Relaxed structures: Ag5CuSn2

A uniaxial stress strained Ag5CuSn2 along [010]. Positive strain is tensile. Indices refer to the conventional cell of the ordered crystal (Pmm2). The atoms and the rest of the lattice relaxed, so that the only stress is the imposed one.

Ag5CuSn2 (Pmm2), relaxed in PW91 (SIESTA):
{"group": "Pmm2", "cell": {"a": 4.794, "b": 5.948, "c": 5.279}, "sites": [["Ag", "1b", 0, 0.5, 0.3163], ["Ag", "2g", 0, 0.2452, 0.8368], ["Ag", "2h", 0.5, 0.2429, 0.1569], ["Cu", "1c", 0.5, 0, 0.6802], ["Sn", "1a", 0, 0, 0.3541], ["Sn", "1d", 0.5, 0.5, 0.6619]]}

Ag5CuSn2 (Pmm2), -1% uniaxial strain along [010], relaxed in r2SCAN (VASP):
{"group": "Pmm2", "cell": {"a": 4.741, "b": 5.836, "c": 5.218}, "sites": [["Ag", "1b", 0, 0.5, 0.3227], ["Ag", "2g", 0, 0.2452, 0.838], ["Ag", "2h", 0.5, 0.2434, 0.157], ["Cu", "1c", 0.5, 0, 0.6675], ["Sn", "1a", 0, 0, 0.3531], ["Sn", "1d", 0.5, 0.5, 0.6668]]}

Ag5CuSn2 (Pmm2), -1% uniaxial strain along [010], relaxed in PBE (VASP):
{"group": "Pmm2", "cell": {"a": 4.791, "b": 5.881, "c": 5.29}, "sites": [["Ag", "1b", 0, 0.5, 0.3203], ["Ag", "2g", 0, 0.2457, 0.8376], ["Ag", "2h", 0.5, 0.2438, 0.1565], ["Cu", "1c", 0.5, 0, 0.6745], ["Sn", "1a", 0, 0, 0.3542], ["Sn", "1d", 0.5, 0.5, 0.6628]]}

Ag5CuSn2 (Pmm2), -1% uniaxial strain along [010], relaxed in PW91 (SIESTA):
{"group": "Pmm2", "cell": {"a": 4.802, "b": 5.887, "c": 5.308}, "sites": [["Ag", "1b", 0, 0.5, 0.3167], ["Ag", "2g", 0, 0.2457, 0.838], ["Ag", "2h", 0.5, 0.2437, 0.1554], ["Cu", "1c", 0.5, 0, 0.6816], ["Sn", "1a", 0, 0, 0.356], ["Sn", "1d", 0.5, 0.5, 0.6589]]}

Ag5CuSn2 (Pmm2), -0.5% uniaxial strain along [010], relaxed in r2SCAN (VASP):
{"group": "Pmm2", "cell": {"a": 4.737, "b": 5.866, "c": 5.203}, "sites": [["Ag", "1b", 0, 0.5, 0.3226], ["Ag", "2g", 0, 0.2448, 0.8374], ["Ag", "2h", 0.5, 0.243, 0.1577], ["Cu", "1c", 0.5, 0, 0.6672], ["Sn", "1a", 0, 0, 0.3522], ["Sn", "1d", 0.5, 0.5, 0.668]]}

Ag5CuSn2 (Pmm2), -0.5% uniaxial strain along [010], relaxed in PBE (VASP):
{"group": "Pmm2", "cell": {"a": 4.787, "b": 5.91, "c": 5.274}, "sites": [["Ag", "1b", 0, 0.5, 0.3205], ["Ag", "2g", 0, 0.2454, 0.8372], ["Ag", "2h", 0.5, 0.2435, 0.1571], ["Cu", "1c", 0.5, 0, 0.6735], ["Sn", "1a", 0, 0, 0.3532], ["Sn", "1d", 0.5, 0.5, 0.6641]]}

Ag5CuSn2 (Pmm2), -0.5% uniaxial strain along [010], relaxed in PW91 (SIESTA):
{"group": "Pmm2", "cell": {"a": 4.798, "b": 5.917, "c": 5.295}, "sites": [["Ag", "1b", 0, 0.5, 0.3167], ["Ag", "2g", 0, 0.2455, 0.8376], ["Ag", "2h", 0.5, 0.2433, 0.156], ["Cu", "1c", 0.5, 0, 0.6807], ["Sn", "1a", 0, 0, 0.3553], ["Sn", "1d", 0.5, 0.5, 0.6602]]}

Ag5CuSn2 (Pmm2), +0.5% uniaxial strain along [010], relaxed in r2SCAN (VASP):
{"group": "Pmm2", "cell": {"a": 4.728, "b": 5.924, "c": 5.176}, "sites": [["Ag", "1b", 0, 0.5, 0.3223], ["Ag", "2g", 0, 0.2441, 0.8363], ["Ag", "2h", 0.5, 0.2423, 0.1587], ["Cu", "1c", 0.5, 0, 0.667], ["Sn", "1a", 0, 0, 0.3506], ["Sn", "1d", 0.5, 0.5, 0.6701]]}

Ag5CuSn2 (Pmm2), +0.5% uniaxial strain along [010], relaxed in PBE (VASP):
{"group": "Pmm2", "cell": {"a": 4.78, "b": 5.97, "c": 5.243}, "sites": [["Ag", "1b", 0, 0.5, 0.3208], ["Ag", "2g", 0, 0.2447, 0.8364], ["Ag", "2h", 0.5, 0.2428, 0.1583], ["Cu", "1c", 0.5, 0, 0.6718], ["Sn", "1a", 0, 0, 0.3516], ["Sn", "1d", 0.5, 0.5, 0.6663]]}

Ag5CuSn2 (Pmm2), +0.5% uniaxial strain along [010], relaxed in PW91 (SIESTA):
{"group": "Pmm2", "cell": {"a": 4.793, "b": 5.976, "c": 5.26}, "sites": [["Ag", "1b", 0, 0.5, 0.3165], ["Ag", "2g", 0, 0.2448, 0.8364], ["Ag", "2h", 0.5, 0.2426, 0.1577], ["Cu", "1c", 0.5, 0, 0.6786], ["Sn", "1a", 0, 0, 0.3532], ["Sn", "1d", 0.5, 0.5, 0.6634]]}

Ag5CuSn2 (Pmm2), +1% uniaxial strain along [010], relaxed in r2SCAN (VASP):
{"group": "Pmm2", "cell": {"a": 4.722, "b": 5.954, "c": 5.163}, "sites": [["Ag", "1b", 0, 0.5, 0.3221], ["Ag", "2g", 0, 0.2437, 0.8359], ["Ag", "2h", 0.5, 0.242, 0.1592], ["Cu", "1c", 0.5, 0, 0.6665], ["Sn", "1a", 0, 0, 0.35], ["Sn", "1d", 0.5, 0.5, 0.6712]]}

Ag5CuSn2 (Pmm2), +1% uniaxial strain along [010], relaxed in PBE (VASP):
{"group": "Pmm2", "cell": {"a": 4.777, "b": 5.999, "c": 5.227}, "sites": [["Ag", "1b", 0, 0.5, 0.3207], ["Ag", "2g", 0, 0.2443, 0.8359], ["Ag", "2h", 0.5, 0.2424, 0.159], ["Cu", "1c", 0.5, 0, 0.671], ["Sn", "1a", 0, 0, 0.3506], ["Sn", "1d", 0.5, 0.5, 0.6678]]}

Ag5CuSn2 (Pmm2), +1% uniaxial strain along [010], relaxed in PW91 (SIESTA):
{"group": "Pmm2", "cell": {"a": 4.789, "b": 6.006, "c": 5.245}, "sites": [["Ag", "1b", 0, 0.5, 0.3163], ["Ag", "2g", 0, 0.2445, 0.8359], ["Ag", "2h", 0.5, 0.2424, 0.1584], ["Cu", "1c", 0.5, 0, 0.6781], ["Sn", "1a", 0, 0, 0.3524], ["Sn", "1d", 0.5, 0.5, 0.6645]]}

Ag5CuSn2 (Pmm2), +1% uniaxial strain along [010], other dimensions held, relaxed in r2SCAN (VASP):
{"group": "Pmm2", "cell": {"a": 4.732, "b": 5.954, "c": 5.189}, "sites": [["Ag", "1b", 0, 0.5, 0.3218], ["Ag", "2g", 0, 0.2438, 0.8363], ["Ag", "2h", 0.5, 0.2421, 0.1587], ["Cu", "1c", 0.5, 0, 0.6668], ["Sn", "1a", 0, 0, 0.3509], ["Sn", "1d", 0.5, 0.5, 0.6706]]}

Ag5CuSn2 (Pmm2), +1% uniaxial strain along [010], other dimensions held, relaxed in PBE (VASP):
{"group": "Pmm2", "cell": {"a": 4.784, "b": 5.999, "c": 5.258}, "sites": [["Ag", "1b", 0, 0.5, 0.32], ["Ag", "2g", 0, 0.2444, 0.8363], ["Ag", "2h", 0.5, 0.2425, 0.1583], ["Cu", "1c", 0.5, 0, 0.6724], ["Sn", "1a", 0, 0, 0.3518], ["Sn", "1d", 0.5, 0.5, 0.6667]]}

Ag5CuSn2 (Pmm2), +1% uniaxial strain along [010], other dimensions held, relaxed in PW91 (SIESTA):
{"group": "Pmm2", "cell": {"a": 4.795, "b": 6.006, "c": 5.279}, "sites": [["Ag", "1b", 0, 0.5, 0.3157], ["Ag", "2g", 0, 0.2447, 0.8364], ["Ag", "2h", 0.5, 0.2425, 0.1574], ["Cu", "1c", 0.5, 0, 0.68], ["Sn", "1a", 0, 0, 0.3537], ["Sn", "1d", 0.5, 0.5, 0.6631]]}
